Relaxed structures from a DFT study of interstitial P in La2O3 (P-3m1)

They can include metastable forms and reference structures, such as a clean host or a free molecule. Learned potentials proposed many of the starting structures, and made any amorphous part.

A periodic cell (La24O36P, charge -2, net moment 1 μB), relaxed in DD-RSH-CAM:
61
Lattice="7.8705 0 -6.1266 -3.9353 6.8161 -6.1266 3.9353 6.8161 6.1266" pbc="T T T"
O 5.964 5.645 -8.176
O 3.97 9.204 -8.206
O 1.989 5.697 -8.003
La 5.948 7.971 -7.562
La 3.988 4.484 -7.544
La 2.013 8.045 -7.543
O 2.028 3.354 -6.082
O 5.837 3.369 -6.123
P -3.868 6.853 -6.089
O 2.006 10.222 -6.118
O 0.017 6.895 -6.045
O 3.999 6.888 -6.043
O 5.923 9.941 -6.045
La 3.981 2.263 -4.613
La 2.016 5.715 -4.627
La 5.915 5.714 -4.612
La -0.005 9.062 -4.612
La 3.993 9.093 -4.596
La 7.857 9.124 -4.618
La 7.896 2.346 -4.476
La -1.888 5.691 -4.468
La 5.932 12.488 -4.311
O 7.834 4.604 -4.064
O 3.951 4.564 -3.966
O 0.109 4.566 -3.948
O 5.928 7.935 -3.893
O 1.993 7.956 -3.949
O 3.955 11.342 -3.902
O 5.895 1.16 -3.78
O -1.924 7.988 -3.78
O 7.912 11.327 -3.781
O 9.794 5.657 -2.636
O 0.007 2.33 -2.297
O 2.017 12.498 -2.285
O 3.999 2.342 -2.16
O 5.962 5.646 -2.187
O 0.06 9.102 -2.183
O 7.869 9.077 -2.179
O 2.005 5.704 -2.138
O 3.94 9.12 -2.146
La 9.841 7.932 -1.671
La -0.023 11.389 -1.676
La 2.031 1.186 -1.592
La 0.058 4.501 -1.512
La 3.999 4.571 -1.526
La 8.007 4.676 -1.516
La 5.918 7.944 -1.484
La 1.991 7.993 -1.523
La 3.872 11.371 -1.463
O 10.282 5.951 -0.353
O 1.973 3.425 -0.053
O 4.001 6.835 -0.058
O 0.012 6.895 -0.015
O 7.603 6.872 -0.023
O 2.061 10.284 -0.032
La 1.976 5.709 1.308
La 5.947 5.684 1.47
La 3.993 9.115 1.471
O 3.969 4.526 2.03
O 1.995 8.017 2.025
O 5.938 7.978 2.15

A periodic cell (La24O36P, charge -3), relaxed in DD-RSH-CAM:
61
Lattice="7.8705 0 -6.1266 -3.9353 6.8161 -6.1266 3.9353 6.8161 6.1266" pbc="T T T"
O 5.976 5.616 -8.209
O 4.024 9.116 -8.244
O 1.999 5.703 -8.04
La 3.989 4.495 -7.572
La 6.011 7.926 -7.584
La 2.048 8.017 -7.568
O 2.113 10.21 -6.173
O 2.029 3.425 -6.07
P -3.774 6.889 -6.088
O 0.056 6.853 -6.06
O 5.808 3.465 -6.046
O 4.022 6.842 -6.043
O 6.033 9.692 -6.016
La 3.982 2.295 -4.612
La 2.025 5.701 -4.607
La 5.902 5.715 -4.586
La 0.042 9.058 -4.621
La 4.038 9.113 -4.614
La 7.856 9.103 -4.591
La 7.929 2.337 -4.486
La -1.856 5.66 -4.49
La 5.991 12.539 -4.42
O 7.858 4.612 -4.057
O 2.031 7.956 -3.963
O 0.143 4.563 -3.883
O 3.944 4.601 -3.892
O 3.964 11.382 -3.931
O 5.926 1.197 -3.796
O 5.921 7.919 -3.844
O -1.847 7.987 -3.821
O 7.939 11.337 -3.812
O 9.943 5.702 -2.725
O 1.973 12.503 -2.29
O -0.079 2.305 -2.237
O 0.111 9.137 -2.205
O 7.885 9.091 -2.176
O 3.931 9.169 -2.174
O 4.036 2.353 -2.113
O 2.012 5.724 -2.083
O 5.933 5.687 -2.138
La -0.133 11.42 -1.674
La 2.032 1.227 -1.6
La 7.924 4.578 -1.56
La 9.768 7.786 -1.621
La 0.046 4.478 -1.488
La 4.001 4.582 -1.498
La 2.019 8.021 -1.537
La 5.901 8.004 -1.462
La 3.878 11.417 -1.493
O 9.531 5.5 -0.42
O 1.959 3.401 -0.078
O 0.009 6.879 -0.027
O 3.985 6.909 -0.042
O 2.162 10.293 0.04
O 7.506 7.205 0.089
La 2.001 5.731 1.248
La 5.972 5.743 1.492
La 3.946 9.127 1.519
O 4.01 4.516 1.923
O 1.976 7.996 2.025
O 5.902 8.028 2.216

A periodic cell (La24O36P, charge +2, net moment 1 μB), relaxed in DD-RSH-CAM:
61
Lattice="7.8705 0 -6.1266 -3.9353 6.8161 -6.1266 3.9353 6.8161 6.1266" pbc="T T T"
P 4.741 6.42 -9.414
O 1.947 5.628 -8.336
O 5.712 5.852 -8.27
O 3.996 9.215 -8.177
La 2.043 7.918 -7.676
La 3.806 4.447 -7.369
La 5.992 8.184 -7.349
O 5.915 3.518 -6.201
O 7.808 6.852 -6.195
O 0.109 6.868 -6.082
O 6.146 10.341 -6.095
O 3.809 6.843 -6.022
O 1.87 10.207 -6.036
La -1.692 5.527 -5.343
La 3.903 2.232 -4.557
La 7.867 2.32 -4.56
La 5.879 5.699 -4.587
La 3.839 9.039 -4.605
La -0.006 9.078 -4.614
La 5.934 12.569 -4.625
La 1.942 5.721 -4.545
La 7.913 9.198 -4.499
O 5.874 1.21 -3.987
O 3.909 4.526 -3.99
O -0.075 4.57 -4.016
O 7.837 4.568 -3.959
O 5.919 7.999 -4.03
O 3.955 11.345 -4.032
O 1.918 7.949 -3.874
O -2.017 7.687 -3.757
O 8.14 11.549 -3.742
O -0.03 2.331 -2.23
O 3.932 2.264 -2.169
O 5.859 5.684 -2.172
O 9.79 5.715 -2.229
O 3.913 9.031 -2.231
O -0.043 9.126 -2.2
O 1.923 5.613 -2.111
O 7.832 9.119 -2.128
O 2.017 12.481 -2.006
La 4.028 11.265 -1.685
La 1.914 1.222 -1.57
La -0.104 4.565 -1.585
La -0.08 11.409 -1.602
La 3.932 4.516 -1.522
La 7.847 4.639 -1.514
La 1.916 7.936 -1.488
La 5.861 7.939 -1.537
La 9.842 7.968 -1.515
O 5.863 10.203 -0.082
O 3.924 6.842 0.005
O 7.893 6.797 0.022
O 1.984 10.113 0.01
O 1.9 3.219 0.097
La 1.931 5.7 1.497
La 5.887 5.662 1.511
La 3.903 9.052 1.49
O 3.906 4.574 2.144
O 5.873 7.926 2.175
O 1.927 7.954 2.176
O 3.863 6.843 6.008

A periodic cell (La24O36P, charge -3), relaxed in DD-RSH-CAM:
61
Lattice="7.8705 0 -6.1266 -3.9353 6.8161 -6.1266 3.9353 6.8161 6.1266" pbc="T T T"
O 1.97 5.782 -8.306
O 5.972 5.797 -8.18
O 4.126 9.265 -8.145
La 3.918 4.605 -7.665
La 2.081 8.074 -7.58
La 6.058 8.064 -7.594
O 5.873 3.436 -6.316
O 6.207 10.806 -6.301
O 2 3.559 -6.209
O 3.779 6.736 -6.198
O 0.08 6.973 -6.161
O 2.091 9.894 -5.904
O 6.05 8.217 -5.146
La 5.873 5.892 -4.843
La 7.985 9.402 -4.784
La 4.157 2.297 -4.686
La 2.094 5.707 -4.657
La 0.101 9.126 -4.667
La 5.97 12.658 -4.575
La 8.016 2.503 -4.465
La -1.838 5.824 -4.524
La 3.937 9.013 -4.501
O 4.086 4.52 -4.122
O 4.007 11.37 -4.073
O 0.098 4.649 -4.004
O 1.949 7.922 -3.897
O -1.852 8.108 -3.857
O 6.058 1.338 -3.798
O 7.714 4.821 -3.832
O 7.986 11.506 -3.848
O 4.774 6.891 -3.08
O 0.114 2.373 -2.432
O 9.945 5.858 -2.428
O 7.666 9.109 -2.384
O 2.113 12.653 -2.361
O 2.073 5.63 -2.27
O 4.05 2.474 -2.182
O 0.128 9.166 -2.126
O 3.943 9.293 -2.094
La 2.098 1.285 -1.767
La 4.129 4.813 -1.749
La 9.834 8.14 -1.71
La 0.099 11.495 -1.691
La 0.096 4.583 -1.559
La 2.057 7.9 -1.568
La 3.961 11.52 -1.551
La 8.187 4.719 -1.438
La 5.846 8.021 -1.389
O 6.15 5.699 -1.036
O 0.306 6.688 -0.21
P 0.122 0.23 -0.058
O 3.772 6.991 -0.023
O 8.364 7.087 0.003
O 2.032 10.5 0.035
O 1.798 3.597 0.079
La 5.994 5.654 1.371
La 1.998 5.812 1.379
La 3.982 9.218 1.388
O 6.025 8.014 1.867
O 4.025 4.601 1.993
O 1.964 8.167 1.995
